Relaxed structures: SnGe4STe4

One point defect at a time was put into SnGe4STe4: Ge vacancy (site 2 of 4); Ge vacancy (site 3 of 4); Sn-on-Ge antisite (site 4 of 4). The perfect cell has 30 atoms. Its lattice was held, and the atoms relaxed.

SnGe4STe4 (Cm), relaxed in rVV10:
{"group": "Cm", "cell": {"a": 7.358, "b": 4.254, "c": 18.55, "beta": 97.69}, "sites": [["Ge", "2a", 0.1983, 0, 0.5961], ["Ge", "2a", 0.2977, 0.5, 0.3928], ["Ge", "2a", 0.3972, 0, 0.1908], ["Ge", "2a", 0.4966, 0.5, 0.9889], ["S", "2a", 0.4013, 0.5, 0.7039], ["Sn", "2a", 0.092, 0.5, 0.7745], ["Te", "2a", 0.0042, 0.5, 0.5143], ["Te", "2a", 0.1036, 0, 0.3113], ["Te", "2a", 0.203, 0.5, 0.1093], ["Te", "2a", 0.3026, 0, 0.9075]]}

A neutral Ge vacancy (site 2 of 4) in SnGe4STe4 (Cm), 30-atom cell, relaxed in rVV10:
29
Lattice="-6.3721 -3.679 -0.0062 0.0046 -7.3659 -0.0031 2.1375 1.2341 18.3848" pbc="T T T"
Ge -4.194 -7.393 0.146
Ge -2.123 -3.622 0.149
Ge -0.035 -0.02 0.16
Te -2.122 -6.129 1.681
Te -4.257 -2.458 1.676
Te 0.008 -2.46 1.684
Sn -4.242 -4.906 4.138
Sn 0.007 -4.908 4.141
Sn -2.111 -1.219 4.13
S -4.242 -7.348 5.434
S -2.108 -3.686 5.438
S -0.001 0 5.421
Ge -2.117 -6.121 7.484
Ge 0.017 -2.46 7.487
Ge -4.205 -2.428 7.496
Te -4.228 -4.891 8.971
Te 0.028 -4.903 8.974
Te -2.109 -1.217 8.989
Ge -4.253 -7.378 11.272
Ge -2.139 -3.681 11.275
Te -2.146 -6.129 12.699
Te -0.004 -2.481 12.702
Te -4.218 -2.436 12.723
Ge -4.163 -4.953 14.728
Ge 0.005 -4.816 14.732
Ge -2.177 -1.257 14.778
Te -4.243 -7.36 16.315
Te -2.119 -3.682 16.318
Te -0.006 -0.004 16.344

A neutral Ge vacancy (site 3 of 4) in SnGe4STe4 (Cm), 30-atom cell, relaxed in rVV10:
29
Lattice="-6.3721 -3.679 -0.0062 0.0046 -7.3659 -0.0031 2.1375 1.2341 18.3848" pbc="T T T"
Ge -4.258 -7.296 0.083
Ge -2.071 -3.727 0.086
Ge -0.061 -0.035 0.133
Te -2.136 -6.141 1.662
Te -4.271 -2.466 1.689
Te -0.009 -2.466 1.665
Sn -4.245 -4.858 4.082
Sn 0.047 -4.934 4.085
Sn -2.151 -1.242 4.084
S -4.244 -7.384 5.41
S -2.14 -3.67 5.413
S 0.013 0.007 5.405
Ge -2.101 -6.13 7.397
Ge -4.217 -2.434 7.386
Ge 0.018 -2.442 7.4
Te -4.224 -4.904 8.899
Te 0.018 -4.893 8.902
Te -2.101 -1.213 8.894
Ge -4.231 -7.352 11.216
Ge -2.106 -3.675 11.219
Ge 0.047 0.027 11.226
Te -2.088 -6.122 12.7
Te -4.226 -2.44 12.72
Te 0.031 -2.434 12.703
Ge -4.268 -4.914 15.021
Ge -0.012 -4.926 15.024
Te -4.259 -7.368 16.417
Te -2.134 -3.691 16.42
Te 0.001 0.001 16.435

A neutral Sn-on-Ge antisite (site 4 of 4) in SnGe4STe4 (Cm), 30-atom cell, relaxed in rVV10:
30
Lattice="-6.3721 -3.679 -0.0062 0.0046 -7.3659 -0.0031 2.1375 1.2341 18.3848" pbc="T T T"
Sn 0.002 0.001 0.106
Ge -4.243 -7.363 0.243
Ge -2.121 -3.68 0.246
Te -2.189 -6.096 1.773
Te 0.003 -2.535 1.776
Te -4.175 -2.41 1.776
Sn -4.247 -4.898 4.183
Sn 0.012 -4.916 4.186
Sn -2.108 -1.217 4.187
S -4.241 -7.358 5.471
S -2.115 -3.681 5.475
S 0.007 0.004 5.505
Ge -2.116 -6.137 7.428
Ge -4.249 -2.453 7.428
Ge 0.004 -2.451 7.431
Te -4.244 -4.907 8.929
Te 0.005 -4.909 8.932
Te -2.121 -1.225 8.936
Ge -4.235 -7.354 11.128
Ge -2.11 -3.678 11.131
Ge 0.001 0.001 11.134
Te -2.114 -6.132 12.632
Te 0.01 -2.452 12.635
Te -4.24 -2.448 12.626
Ge -4.235 -4.875 14.808
Ge 0.037 -4.917 14.811
Ge -2.135 -1.233 14.807
Te -4.234 -7.32 16.304
Te -2.079 -3.694 16.307
Te -0.021 -0.012 16.312

A neutral Sn-on-Ge antisite (site 4 of 4) in SnGe4STe4 (Cm), 30-atom cell, relaxed in r2SCAN+rVV10:
30
Lattice="-6.2307 -3.5973 0.0001 0.0005 -7.1955 0.0001 2.0766 1.199 17.928" pbc="T T T"
Sn 0 0 0.08
Ge -4.154 -7.196 0.231
Ge -2.078 -3.598 0.23
Te -2.142 -5.957 1.731
Te 0.001 -2.475 1.731
Te -4.084 -2.358 1.734
Sn -4.162 -4.788 4.07
Sn 0.004 -4.809 4.069
Sn -2.064 -1.191 4.071
S -4.153 -7.19 5.334
S -2.072 -3.6 5.334
S 0.004 0.002 5.375
Ge -2.076 -6 7.263
Ge -4.162 -2.403 7.263
Ge -0.003 -2.396 7.263
Te -4.155 -4.798 8.734
Te -0.002 -4.798 8.734
Te -2.078 -1.2 8.739
Ge -4.153 -7.192 10.864
Ge -2.074 -3.599 10.864
Ge -0.008 -0.005 10.864
Te -2.077 -5.995 12.337
Te -4.153 -2.398 12.334
Te 0.001 -2.399 12.337
Ge -4.155 -4.773 14.434
Ge 0.02 -4.811 14.434
Ge -2.101 -1.213 14.429
Te -4.153 -7.16 15.903
Te -2.046 -3.614 15.903
Te -0.03 -0.018 15.905
